Relaxed structures: BaScP2O8

In BaScP2O8, one P atom in 6 was replaced by Si, Se or Sb. All runs used one cell of 36 atoms, in which the atoms and the lattice relaxed.

Si substituting for P in BaScP2O8 (P-3m1), 1 in 6, relaxed in r2SCAN:
{"group": "R3", "cell": {"a": 9.18, "c": 22.258}, "sites": [["Ba", "9b", 0, 0.3332, 0.6668], ["O", "3a", 0, 0, 0.0165], ["O", "3a", 0, 0, 0.3449], ["O", "3a", 0, 0, 0.6831], ["O", "9b", 0.0002, 0.5091, 0.8913], ["O", "9b", 0.0004, 0.663, 0.9838], ["O", "9b", 0.0004, 0.5096, 0.226], ["O", "9b", 0.0007, 0.5091, 0.5597], ["O", "9b", 0.0007, 0.1666, 0.4411], ["O", "9b", 0.0047, 0.1594, 0.7749], ["O", "9b", 0.1601, 0.0057, 0.1082], ["P", "3a", 0, 0, 0.0851], ["P", "3a", 0, 0, 0.7518], ["P", "9b", 0.0004, 0.6659, 0.915], ["Sc", "9b", 0.0004, 0.3344, 0.5001], ["Si", "3a", 0, 0, 0.418]]}

Si substituting for P in BaScP2O8 (P-3m1), 1 in 6, relaxed in PBEsol:
{"group": "R3", "cell": {"a": 9.162, "c": 22.105}, "sites": [["Ba", "9b", 0.0008, 0.3322, 0.3335], ["O", "3a", 0, 0, 0.015], ["O", "3a", 0, 0, 0.3433], ["O", "3a", 0, 0, 0.6815], ["O", "9b", 0.0001, 0.508, 0.8915], ["O", "9b", 0.0004, 0.5083, 0.2268], ["O", "9b", 0.0008, 0.5081, 0.5601], ["O", "9b", 0.001, 0.1678, 0.4407], ["O", "9b", 0.0014, 0.6625, 0.9854], ["O", "9b", 0.0044, 0.1603, 0.7743], ["O", "9b", 0.1611, 0.0056, 0.1078], ["P", "3a", 0, 0, 0.0844], ["P", "3a", 0, 0, 0.7509], ["P", "9b", 0.0005, 0.6658, 0.9158], ["Sc", "9b", 0.0003, 0.3327, 0.8334], ["Si", "3a", 0, 0, 0.4172]]}

Se substituting for P in BaScP2O8 (P-3m1), 1 in 6, relaxed in r2SCAN:
{"group": "R3", "cell": {"a": 9.198, "c": 22.322}, "sites": [["Ba", "9b", 0.0025, 0.3536, 0.6664], ["O", "3a", 0, 0, 0.0187], ["O", "3a", 0, 0, 0.3518], ["O", "3a", 0, 0, 0.6741], ["O", "9b", 0.0006, 0.5106, 0.8949], ["O", "9b", 0.0014, 0.5081, 0.2252], ["O", "9b", 0.0026, 0.5114, 0.5563], ["O", "9b", 0.0038, 0.6791, 0.9833], ["O", "9b", 0.0046, 0.1597, 0.1098], ["O", "9b", 0.1615, 0.0087, 0.4431], ["O", "9b", 0.1682, 0.4949, 0.4373], ["P", "3a", 0, 0, 0.0874], ["P", "3a", 0, 0, 0.4204], ["P", "9b", 0.0039, 0.6676, 0.5817], ["Sc", "9b", 0.0077, 0.3337, 0.1688], ["Se", "3a", 0, 0, 0.7468]]}

Se substituting for P in BaScP2O8 (P-3m1), 1 in 6, relaxed in PBEsol:
{"group": "R3", "cell": {"a": 9.186, "c": 22.168}, "sites": [["Ba", "9b", 0.0042, 0.3573, 0.6667], ["O", "3a", 0, 0, 0.0175], ["O", "3a", 0, 0, 0.3502], ["O", "3a", 0, 0, 0.6722], ["O", "9b", 0.0005, 0.5068, 0.2254], ["O", "9b", 0.0013, 0.5101, 0.5565], ["O", "9b", 0.0043, 0.6813, 0.9848], ["O", "9b", 0.0069, 0.1617, 0.1096], ["O", "9b", 0.1578, 0.8241, 0.2291], ["O", "9b", 0.1619, 0.0076, 0.4426], ["O", "9b", 0.1653, 0.4947, 0.4366], ["P", "3a", 0, 0, 0.0869], ["P", "3a", 0, 0, 0.4195], ["P", "9b", 0.0039, 0.6676, 0.5824], ["Sc", "9b", 0.008, 0.3339, 0.1689], ["Se", "3a", 0, 0, 0.7458]]}

Sb substituting for P in BaScP2O8 (P-3m1), 1 in 6, relaxed in r2SCAN:
{"group": "R3", "cell": {"a": 9.303, "c": 22.271}, "sites": [["Ba", "9b", 0.0052, 0.359, 0.3336], ["O", "3a", 0, 0, 0.0197], ["O", "3a", 0, 0, 0.3272], ["O", "3a", 0, 0, 0.6869], ["O", "9b", 0.001, 0.5125, 0.2233], ["O", "9b", 0.0011, 0.5097, 0.8901], ["O", "9b", 0.0012, 0.5115, 0.5637], ["O", "9b", 0.0165, 0.6678, 0.3167], ["O", "9b", 0.0219, 0.1647, 0.7784], ["O", "9b", 0.1441, 0.4752, 0.1029], ["O", "9b", 0.1658, 0.0247, 0.1115], ["P", "3a", 0, 0, 0.0884], ["P", "3a", 0, 0, 0.7558], ["P", "9b", 0.0049, 0.6691, 0.2481], ["Sb", "3a", 0, 0, 0.4107], ["Sc", "9b", 0.0083, 0.3338, 0.8354]]}

Sb substituting for P in BaScP2O8 (P-3m1), 1 in 6, relaxed in PBEsol:
{"group": "R3", "cell": {"a": 9.288, "c": 22.113}, "sites": [["Ba", "9b", 0.0078, 0.3628, 0.6672], ["O", "3a", 0, 0, 0.0189], ["O", "3a", 0, 0, 0.3515], ["O", "3a", 0, 0, 0.6586], ["O", "9b", 0.0004, 0.5113, 0.5568], ["O", "9b", 0.0008, 0.5086, 0.2236], ["O", "9b", 0.0009, 0.5102, 0.8979], ["O", "9b", 0.0188, 0.668, 0.6515], ["O", "9b", 0.0226, 0.166, 0.1115], ["O", "9b", 0.1422, 0.4743, 0.4355], ["O", "9b", 0.1666, 0.0241, 0.4444], ["P", "3a", 0, 0, 0.0886], ["P", "3a", 0, 0, 0.421], ["P", "9b", 0.005, 0.6692, 0.5822], ["Sb", "3a", 0, 0, 0.7429], ["Sc", "9b", 0.0083, 0.3337, 0.1689]]}
